Relaxed structures: SrNi2As2

The amount of P in strained SrNi2As2 was varied, by putting it in place of one As atom in cells of 25 and 10 atoms. In each cell the atoms and the lattice normal to the strained plane relaxed.

SrNi2As2 (I4/mmm), under +3% of biaxial strain in the (001) plane (on the ordered crystal's own axes), relaxed in SCAN (GPAW):
{"group": "I4/mmm", "cell": {"a": 4.279, "c": 9.981}, "sites": [["As", "4e", 0, 0, 0.3541], ["Ni", "4d", 0, 0.5, 0.25], ["Sr", "2a", 0, 0, 0]]}

P substituting for As in SrNi2As2 (I4/mmm), under +3% of biaxial strain in the (001) plane (on the ordered crystal's own axes), 10% P, relaxed in PBE (VASP):
{"group": "I4", "cell": {"a": 9.569, "c": 10.053}, "sites": [["As", "2a", 0, 0, 0.8274], ["As", "8c", 0.1049, 0.2995, 0.3443], ["As", "8c", 0.1077, 0.3005, 0.0555], ["Ni", "4b", 0, 0.5, 0.4501], ["Ni", "8c", 0.0875, 0.8144, 0.4557], ["Ni", "8c", 0.0903, 0.805, 0.9473], ["P", "2a", 0, 0, 0.5627], ["Sr", "2a", 0, 0, 0.1985], ["Sr", "8c", 0.1015, 0.3037, 0.7]]}

P substituting for As in SrNi2As2 (I4/mmm), under +3% of biaxial strain in the (001) plane (on the ordered crystal's own axes), 25% P, relaxed in PBE (VASP):
10
Lattice="-2.1397 2.1397 -4.9761 -2.1397 2.1397 4.9761 4.2793 4.2793 0" pbc="T T T"
P 0 4.279 -3.595
Ni -0.009 2.318 -2.512
Ni -1.962 4.27 -2.512
Ni 1.962 4.288 -2.512
Ni 0.009 6.241 -2.512
As -2.14 2.14 -1.407
Sr 0 4.279 0.049
As -2.14 2.14 1.496
As 0 4.279 3.564
Sr -2.14 2.14 4.964

P substituting for As in SrNi2As2 (I4/mmm), under +3% of biaxial strain in the (001) plane (on the ordered crystal's own axes), 25% P, relaxed in SCAN (GPAW):
10
Lattice="-2.1397 2.1397 -4.9243 -2.1397 2.1397 4.9243 4.2793 4.2793 0" pbc="T T T"
P 0 4.279 -3.519
Ni -0.009 2.328 -2.476
Ni -1.952 4.271 -2.476
Ni 1.952 4.288 -2.476
Ni 0.009 6.231 -2.476
As -2.14 2.14 -1.441
Sr 0 4.279 0.05
As -2.14 2.14 1.51
As 0 4.279 3.469
Sr -2.14 2.14 4.912
